Relaxed structures: TaNbCN

The amount of Zr in TaNbCN was varied, by putting it in place of one Nb atom in cells of 36 and 16 atoms. In each cell the atoms and the lattice relaxed.

TaNbCN (P3m1), relaxed in LDA (Quantum ESPRESSO):
{"group": "P3m1", "cell": {"a": 2.99, "c": 5.413}, "sites": [["C", "1a", 0, 0, 0.999], ["N", "1a", 0, 0, 0.5013], ["Nb", "1b", "1/3", "2/3", 0.245], ["Ta", "1c", "2/3", "1/3", 0.7547]]}

Zr substituting for Nb in TaNbCN (P3m1), 11.1% Zr, relaxed in r2SCAN (VASP):
{"group": "R3m", "cell": {"a": 9.113, "c": 16.473}, "sites": [["C", "9b", 0.106, 0.553, 0.5541], ["C", "9b", 0.1107, 0.2215, 0.2215], ["C", "9b", 0.111, 0.2221, 0.5552], ["N", "9b", 0.105, 0.5525, 0.7234], ["N", "9b", 0.1106, 0.2211, 0.7229], ["N", "9b", 0.1109, 0.5554, 0.0564], ["Nb", "3a", 0, 0, 0.3042], ["Nb", "3a", 0, 0, 0.6367], ["Nb", "18c", 0.0009, 0.3363, 0.9696], ["Ta", "9b", 0.222, 0.111, 0.1403], ["Ta", "9b", 0.222, 0.111, 0.4745], ["Ta", "9b", 0.2221, 0.4442, 0.4749], ["Zr", "3a", 0, 0, 0.9722]]}

Zr substituting for Nb in TaNbCN (P3m1), 11.1% Zr, relaxed in PBEsol (VASP):
{"group": "R3m", "cell": {"a": 9.069, "c": 16.318}, "sites": [["C", "9b", 0.1061, 0.5531, 0.5542], ["C", "9b", 0.1107, 0.2214, 0.2216], ["C", "9b", 0.1111, 0.2222, 0.5555], ["N", "9b", 0.1047, 0.5524, 0.7233], ["N", "9b", 0.1107, 0.2213, 0.7226], ["N", "9b", 0.1111, 0.5555, 0.0562], ["Nb", "3a", 0, 0, 0.3044], ["Nb", "3a", 0, 0, 0.6371], ["Nb", "18c", 0.0008, 0.3359, 0.97], ["Ta", "9b", 0.2217, 0.1109, 0.1399], ["Ta", "9b", 0.2218, 0.1109, 0.4742], ["Ta", "9b", 0.2222, 0.4444, 0.4745], ["Zr", "3a", 0, 0, 0.9724]]}

Zr substituting for Nb in TaNbCN (P3m1), 25% Zr, relaxed in r2SCAN (VASP):
{"group": "P3m1", "cell": {"a": 6.106, "c": 5.488}, "sites": [["C", "1b", "1/3", "2/3", 0.0028], ["C", "3d", 0.3286, 0.1643, 0.0047], ["N", "1b", "1/3", "2/3", 0.4992], ["N", "3d", 0.3279, 0.1639, 0.4948], ["Nb", "3d", 0.1662, 0.3325, 0.7597], ["Ta", "1a", 0, 0, 0.2461], ["Ta", "3d", 0.001, 0.5005, 0.2419], ["Zr", "1c", "2/3", "1/3", 0.7485]]}

Zr substituting for Nb in TaNbCN (P3m1), 25% Zr, relaxed in PBEsol (VASP):
{"group": "P3m1", "cell": {"a": 6.075, "c": 5.437}, "sites": [["C", "1c", "2/3", "1/3", 0.002], ["C", "3d", 0.169, 0.3379, 0.0042], ["N", "1c", "2/3", "1/3", 0.4998], ["N", "3d", 0.1696, 0.3393, 0.4953], ["Nb", "3d", 0.0009, 0.5005, 0.7583], ["Ta", "1b", "1/3", "2/3", 0.2469], ["Ta", "3d", 0.334, 0.167, 0.2433], ["Zr", "1a", 0, 0, 0.748]]}

Zr substituting for Nb in TaNbCN (P3m1), 25% Zr, relaxed in LDA (Quantum ESPRESSO):
{"group": "P3m1", "cell": {"a": 6.036, "c": 5.403}, "sites": [["C", "1b", "1/3", "2/3", 0.0023], ["C", "3d", 0.3288, 0.1644, 0.0045], ["N", "1b", "1/3", "2/3", 0.4994], ["N", "3d", 0.3275, 0.1638, 0.495], ["Nb", "3d", 0.1662, 0.3324, 0.7578], ["Ta", "1a", 0, 0, 0.2471], ["Ta", "3d", 0.0006, 0.5003, 0.2438], ["Zr", "1c", "2/3", "1/3", 0.748]]}
